Ni3AgCu2In2 (R3m)

This crystal was derived from Ni3AgCu2Sn2 (R3m; itself made from Cu3Sn by substitution) by replacing Sn by In.

Method
We optimised the atoms and lattice with plane-wave r2SCAN in our DFT code, keeping the symmetry. We then ran the hybrid HSE06 (our DFT code) on the result. For comparison we relaxed it with the machine-learned potential MACE-MPA-0.

Computing times, on virtual CPUs of a shared AMD EPYC server
Method | k-points | One run
r2SCAN (our DFT code) | 11×11×11 | 3.3 min on 1 CPU
r2SCAN (GPAW) | 11×11×11 | not given
r2SCAN+rVV10 (our DFT code) | 11×11×11 | 2.4 min on 1 CPU
HSE06 (our DFT code) | 9×9×9 | 82 s on 16 CPUs
MACE-MPA-0 | n/a | under 1 s on 1 CPU
One run is the wall time to compute the 8-atom cell from scratch, at fixed geometry with those k-points, plus any analysis of its bands, orbitals and charges, which differs between methods.

A machine-learned potential finds that this structure, once disturbed, distorts and gains at least 18 meV per atom. The properties listed below are for a state with no moment on Ni. HSE06 tends to make a metal's bands too wide and its moments too large, so a GGA is often nearer to measurement. The density of states is a broadened average over interpolated bands, and can be 20% or more from the value at the Fermi level itself.

Structure
The crystal is trigonal (R3m). Its primitive cell in extended XYZ format, in Å:
8
Lattice="-4.2718 0 0 2.1359 -3.6995 0 2.1359 1.2332 7.0227" pbc="T T T"
Ni 0 0 2.75
Ni 0 0 5.275
Ni 0 -2.466 4.425
Cu -2.136 -1.233 0.815
Cu 2.136 -1.233 6.068
Ag 0 -2.466 1.752
In 0 -2.466 6.974
In 2.136 -1.233 3.543

Stability
At 0 K, MACE-MPA-0 finds almost no stiffness against one strain. In r2SCAN it is unstable against its elements.

Properties
Method | Formation energy (eV/atom) | Volume per atom (Å³) | Density of states at E_F (states/eV per atom)
r2SCAN | 0.037 | 13.87 | 0.54
HSE06 | n/a | n/a | 0.38
MACE-MPA-0 | 0.034 | 14.43 | n/a

It has no band gap in r2SCAN, and the states at the Fermi level are mainly Ni d. It has none in HSE06 either.